Crystal record: BaCaZnNSb (P21/m)

This crystal was modelled from Sr2ZnNSb (P21/m) by replacing Sr by Ca, then replacing 50% of the Ca by Ba in an ordered pattern.

Method
VASP relaxed the cell in HSE06, with PBE PAW potentials (N, Ca_sv, Zn, Sb_GW, Ba_sv_GW), a 520 eV cutoff, Gaussian smearing of 0.02 eV, 25% exact exchange screened at 0.2 1/Å, and energies, forces and stresses corrected to twice the k-points along each axis by r2SCAN's change. A copy was also relaxed with r2SCAN (VASP).

Computing times, on virtual CPUs of a shared Intel Xeon server
Method | k-points | One run
HSE06 (VASP) | 3×4×2 | 7.9 min on 16 CPUs
r2SCAN (VASP) | 4×6×3 | 4.1 min on 6 CPUs
SCAN (VASP) | 4×6×3 | 14 min on 2 CPUs
mTASK (VASP) | 4×6×3 | 50 min on 2 CPUs
r2SCANh (VASP) | 2×4×2 | 4.3 min on 12 CPUs
One run is the wall time to compute the 10-atom cell from scratch, at fixed geometry with those k-points, plus any analysis of its bands, orbitals and charges, which differs between methods. Semilocal runs correct the energies, forces and stresses of HSE06 (VASP) for a coarse k-mesh, and a single run's time leaves them out.

Spin-orbit coupling is left out of the properties listed below, though the crystal holds Sb. The HSE06 k-mesh is coarse, which can put its gap about 0.05 eV off.

Structure
The crystal is monoclinic (P21/m). Its primitive cell in extended XYZ format, in Å:
10
Lattice="0 -2.2299 6.8064 4.2075 0 0 0 8.8244 0.0599" pbc="T T T"
N 3.156 5.623 5.743
N 1.052 0.971 1.124
Zn 3.156 5.843 3.835
Zn 1.052 0.751 3.031
Ba 3.156 2.808 1.372
Ba 1.052 3.787 5.494
Ca 3.156 8.147 1.224
Ca 1.052 -1.553 5.642
Sb 3.156 0.897 4.587
Sb 1.052 5.698 2.28

Properties
Property | Method and value
Band gap (eV) | HSE06 gives 0.96, r2SCAN gives 0.60
Formation energy (eV/atom) | HSE06 gives −0.829, r2SCAN gives −0.942
Volume per atom (Å³) | HSE06 gives 25.33, r2SCAN gives 25.29

In HSE06 the gap is indirect. mTASK in the program VASP disagrees on the band gap, giving 1.39 eV. PBEsol in the program Quantum ESPRESSO disagrees on the band gap, giving 0.25 eV.

Stability
At 0 K, the machine-learned potential MACE-MPA-0 finds no imaginary vibration in a supercell of 20 atoms. Its HSE06 energy of mixing from Ca2ZnNSb and Ba2ZnNSb in the P21/m structure is −15 meV/atom.